Relaxed structures: TaRuNi4

One point defect at a time was put into TaRuNi4: Ni vacancy; Ru-on-Ta antisite. The perfect cell has 24 atoms. Its lattice was held, and the atoms relaxed.

A neutral Ni vacancy in TaRuNi4 (F-43m), 24-atom cell, spin-polarized, relaxed in r2SCAN (VASP):
{"group": "R3m", "cell": {"a": 9.332, "c": 11.429}, "sites": [["Ni", "9b", 0.0005, 0.5002, 0.6242], ["Ni", "9b", 0.0829, 0.1659, 0.7825], ["Ni", "9b", 0.1638, 0.0819, 0.4667], ["Ni", "18c", 0.0829, 0.415, 0.792], ["Ru", "3a", 0, 0, 0.2503], ["Ru", "9b", 0.1689, 0.3378, 0.5837], ["Ta", "3a", 0, 0, 0.0002], ["Ta", "9b", 0.0053, 0.5026, 0.0007]]}

A neutral Ni vacancy in TaRuNi4 (F-43m), 24-atom cell, spin-polarized, relaxed in PBEsol (VASP):
{"group": "R3m", "cell": {"a": 9.287, "c": 11.375}, "sites": [["Ni", "9b", 0.083, 0.1659, 0.7806], ["Ni", "9b", 0.1642, 0.0821, 0.469], ["Ni", "9b", 0.1667, 0.3334, 0.9578], ["Ni", "18c", 0.083, 0.4153, 0.7919], ["Ru", "3a", 0, 0, 0.2513], ["Ru", "9b", 0.1688, 0.3376, 0.5837], ["Ta", "3a", 0, 0, 0.9975], ["Ta", "9b", 0.0054, 0.5027, 0.0006]]}

A neutral Ru-on-Ta antisite in TaRuNi4 (F-43m), 24-atom cell, spin-polarized, relaxed in r2SCAN (VASP):
{"group": "P-43m", "cell": {"a": 6.599}, "sites": [["Ni", "4e", 0.3758, 0.3758, 0.3758], ["Ni", "12i", 0.1244, 0.1244, 0.375], ["Ru", "1a", 0, 0, 0], ["Ru", "4e", 0.2454, 0.2454, 0.7546], ["Ta", "3c", 0, 0.5, 0.5]]}

A neutral Ru-on-Ta antisite in TaRuNi4 (F-43m), 24-atom cell, spin-polarized, relaxed in PBEsol (VASP):
{"group": "P-43m", "cell": {"a": 6.567}, "sites": [["Ni", "4e", 0.3755, 0.3755, 0.3755], ["Ni", "12i", 0.1243, 0.1243, 0.3748], ["Ru", "1a", 0, 0, 0], ["Ru", "4e", 0.2452, 0.2452, 0.7548], ["Ta", "3c", 0, 0.5, 0.5]]}
